Relaxed structures: SnGeO2

In SnGeO2, every Sn atom was replaced by Cu or Pb. Each began in the structure of SnGeO2, and the atoms and the lattice relaxed within its symmetry.

CuGeO2 (P4/nmm), held on the lattice of SnGeO2, relaxed in rev-vdW-DF2 (VASP):
{"group": "P4/nmm", "origin": 2, "cell": {"a": 3.73, "c": 9.278}, "sites": [["Cu", "2c", 0.25, 0.25, 0.2086], ["Ge", "2c", 0.25, 0.25, 0.6385], ["O", "4f", 0.25, 0.75, 0.2516]]}
